Relaxed structures: CaMgC2O6

A uniaxial stress strained CaMgC2O6 along [0001]. Positive strain is tensile. The atoms and the rest of the lattice relaxed, so that the only stress is the imposed one.

CaMgC2O6 (R-3), relaxed in r2SCAN (VASP):
{"group": "R-3", "cell": {"a": 4.817, "c": 15.901}, "sites": [["C", "6c", 0, 0, 0.2424], ["Ca", "3a", 0, 0, 0], ["Mg", "3b", 0, 0, 0.5], ["O", "18f", 0.036, 0.2839, 0.2435]]}

CaMgC2O6 (R-3), relaxed in vdW-DF3-opt1 (Quantum ESPRESSO):
{"group": "R-3", "cell": {"a": 4.816, "c": 15.789}, "sites": [["C", "6c", 0, 0, 0.243], ["Ca", "3a", 0, 0, 0], ["Mg", "3b", 0, 0, 0.5], ["O", "18f", 0.0327, 0.2837, 0.2441]]}

CaMgC2O6 (R-3), relaxed in LDA (SIESTA):
{"group": "R-3", "cell": {"a": 4.778, "c": 15.475}, "sites": [["C", "6c", 0, 0, 0.2432], ["Ca", "3a", 0, 0, 0], ["Mg", "3b", 0, 0, 0.5], ["O", "18f", 0.031, 0.7459, 0.2443]]}

CaMgC2O6 (R-3), +0.5% uniaxial strain along [0001], relaxed in r2SCAN (VASP):
{"group": "R-3", "cell": {"a": 4.812, "c": 15.98}, "sites": [["C", "6c", 0, 0, 0.2423], ["Ca", "3a", 0, 0, 0], ["Mg", "3b", 0, 0, 0.5], ["O", "18f", 0.0357, 0.7516, 0.2434]]}

CaMgC2O6 (R-3), +0.5% uniaxial strain along [0001], relaxed in PBEsol (VASP):
{"group": "R-3", "cell": {"a": 4.813, "c": 15.932}, "sites": [["C", "6c", 0, 0, 0.2427], ["Ca", "3a", 0, 0, 0], ["Mg", "3b", 0, 0, 0.5], ["O", "18f", 0.0326, 0.7491, 0.2438]]}

CaMgC2O6 (R-3), +0.5% uniaxial strain along [0001], relaxed in vdW-DF3-opt1 (Quantum ESPRESSO):
{"group": "R-3", "cell": {"a": 4.811, "c": 15.869}, "sites": [["C", "6c", 0, 0, 0.2429], ["Ca", "3a", 0, 0, 0], ["Mg", "3b", 0, 0, 0.5], ["O", "18f", 0.0324, 0.7485, 0.244]]}

CaMgC2O6 (R-3), +0.5% uniaxial strain along [0001], relaxed in LDA (SIESTA):
{"group": "R-3", "cell": {"a": 4.772, "c": 15.553}, "sites": [["C", "6c", 0, 0, 0.2431], ["Ca", "3a", 0, 0, 0], ["Mg", "3b", 0, 0, 0.5], ["O", "18f", 0.0308, 0.2854, 0.2442]]}

CaMgC2O6 (R-3), +1% uniaxial strain along [0001], relaxed in r2SCAN (VASP):
{"group": "R-3", "cell": {"a": 4.807, "c": 16.06}, "sites": [["C", "6c", 0, 0, 0.2423], ["Ca", "3a", 0, 0, 0], ["Mg", "3b", 0, 0, 0.5], ["O", "18f", 0.0354, 0.7511, 0.2434]]}

CaMgC2O6 (R-3), +1% uniaxial strain along [0001], relaxed in PBEsol (VASP):
{"group": "R-3", "cell": {"a": 4.808, "c": 16.011}, "sites": [["C", "6c", 0, 0, 0.2426], ["Ca", "3a", 0, 0, 0], ["Mg", "3b", 0, 0, 0.5], ["O", "18f", 0.0323, 0.7486, 0.2437]]}

CaMgC2O6 (R-3), +1% uniaxial strain along [0001], relaxed in vdW-DF3-opt1 (Quantum ESPRESSO):
{"group": "R-3", "cell": {"a": 4.805, "c": 15.948}, "sites": [["C", "6c", 0, 0, 0.2429], ["Ca", "3a", 0, 0, 0], ["Mg", "3b", 0, 0, 0.5], ["O", "18f", 0.0321, 0.2841, 0.244]]}

CaMgC2O6 (R-3), +1% uniaxial strain along [0001], relaxed in LDA (SIESTA):
{"group": "R-3", "cell": {"a": 4.766, "c": 15.631}, "sites": [["C", "6c", 0, 0, 0.2431], ["Ca", "3a", 0, 0, 0], ["Mg", "3b", 0, 0, 0.5], ["O", "18f", 0.0305, 0.7449, 0.2441]]}

CaMgC2O6 (R-3), +1.5% uniaxial strain along [0001], relaxed in r2SCAN (VASP):
{"group": "R-3", "cell": {"a": 4.801, "c": 16.139}, "sites": [["C", "6c", 0, 0, 0.2422], ["Ca", "3a", 0, 0, 0], ["Mg", "3b", 0, 0, 0.5], ["O", "18f", 0.035, 0.7506, 0.2433]]}

CaMgC2O6 (R-3), +1.5% uniaxial strain along [0001], relaxed in PBEsol (VASP):
{"group": "R-3", "cell": {"a": 4.802, "c": 16.09}, "sites": [["C", "6c", 0, 0, 0.2425], ["Ca", "3a", 0, 0, 0], ["Mg", "3b", 0, 0, 0.5], ["O", "18f", 0.032, 0.7481, 0.2436]]}

CaMgC2O6 (R-3), +1.5% uniaxial strain along [0001], relaxed in vdW-DF3-opt1 (Quantum ESPRESSO):
{"group": "R-3", "cell": {"a": 4.8, "c": 16.027}, "sites": [["C", "6c", 0, 0, 0.2428], ["Ca", "3a", 0, 0, 0], ["Mg", "3b", 0, 0, 0.5], ["O", "18f", 0.0317, 0.2842, 0.2439]]}

CaMgC2O6 (R-3), +1.5% uniaxial strain along [0001], relaxed in LDA (SIESTA):
{"group": "R-3", "cell": {"a": 4.761, "c": 15.708}, "sites": [["C", "6c", 0, 0, 0.243], ["Ca", "3a", 0, 0, 0], ["Mg", "3b", 0, 0, 0.5], ["O", "18f", 0.0302, 0.2858, 0.2441]]}

CaMgC2O6 (R-3), +1.5% uniaxial strain along [0001], other dimensions held, relaxed in r2SCAN (VASP):
{"group": "R-3", "cell": {"a": 4.817, "c": 16.139}, "sites": [["C", "6c", 0, 0, 0.2422], ["Ca", "3a", 0, 0, 0], ["Mg", "3b", 0, 0, 0.5], ["O", "18f", 0.0353, 0.7515, 0.2433]]}

CaMgC2O6 (R-3), +1.5% uniaxial strain along [0001], other dimensions held, relaxed in PBEsol (VASP):
{"group": "R-3", "cell": {"a": 4.818, "c": 16.09}, "sites": [["C", "6c", 0, 0, 0.2425], ["Ca", "3a", 0, 0, 0], ["Mg", "3b", 0, 0, 0.5], ["O", "18f", 0.0322, 0.2832, 0.2436]]}

CaMgC2O6 (R-3), +1.5% uniaxial strain along [0001], other dimensions held, relaxed in vdW-DF3-opt1 (Quantum ESPRESSO):
{"group": "R-3", "cell": {"a": 4.816, "c": 16.027}, "sites": [["C", "6c", 0, 0, 0.2428], ["Ca", "3a", 0, 0, 0], ["Mg", "3b", 0, 0, 0.5], ["O", "18f", 0.0319, 0.2835, 0.2439]]}

CaMgC2O6 (R-3), +1.5% uniaxial strain along [0001], other dimensions held, relaxed in LDA (SIESTA):
{"group": "R-3", "cell": {"a": 4.778, "c": 15.708}, "sites": [["C", "6c", 0, 0, 0.243], ["Ca", "3a", 0, 0, 0], ["Mg", "3b", 0, 0, 0.5], ["O", "18f", 0.0303, 0.2851, 0.2441]]}
